GaTaO4 (C2)

GaTaO4 was built from BPO4 (P3121) by replacing B by Ga, then replacing P by Ta, then rearranging the Ga and Ta atoms into a pattern of space group C2.

VASP relaxed the cell in LDA, with PBE PAW potentials (O, Ga_d, Ta_pv), a 520 eV cutoff, Gaussian smearing of 0.02 eV. That geometry also served for the hybrid HSE06@PBE (GPAW).

Computing times, on virtual CPUs of a shared server
Method | k-points | One run
LDA (VASP) | 4×4×2 | not given
TPSS (VASP) | 4×4×2 | not given
HSE06@PBE (GPAW) | 2×2×1 | 70 s on 4 CPUs
One run is the wall time to compute the 18-atom cell from scratch, at fixed geometry with those k-points, plus any analysis of its bands, orbitals and charges, which differs between methods.

An atom moved by 0.9 Å as the cell relaxed, so its bonds may not be those that it was built with. The cell's proportions changed by 25% as it relaxed.

The crystal is monoclinic (C2). Its primitive cell in extended XYZ format, in Å:
18
Lattice="-2.8232 4.4132 -0.4946 -2.8232 -4.4132 0.4946 0 -1.2585 11.226" pbc="T T T"
Ga -1.43 1.266 3.943
Ga -1.43 -2.519 7.282
Ga -3.008 -0.627 5.613
Ta -2.925 0.003 0
Ta -1.461 0.71 8.472
Ta -1.461 -1.963 2.753
O -2.72 1.859 7.859
O -1.905 -0.576 1.433
O -3.702 -2.243 5.88
O -1.843 -0.542 4.105
O -2.72 -3.112 3.366
O -4 1.363 0.587
O -1.843 -0.711 7.121
O -4 -2.616 10.639
O -3.702 0.989 5.346
O -1.905 -0.677 9.793
O -2.573 2.12 2.812
O -2.573 -3.373 8.413

At 0 K, the machine-learned potential MACE-MPA-0 finds no imaginary vibration in a supercell of 72 atoms. In LDA another ordering, of space group P1, lies 38 meV/atom lower.

Property | Method and value
Band gap (eV) | LDA gives 3.30, HSE06@PBE gives 5.39
Formation energy (eV/atom) | LDA gives −2.606
Volume per atom (Å³) | LDA gives 15.35

In LDA the gap is indirect; the valence edge is mainly O p. The machine-learned potential MACE-MPA-0 disagrees on the volume per atom, giving 16.68 Å³.

A sample of this composition has been made, with a cell that fits P2/c (Wei et al., 2022).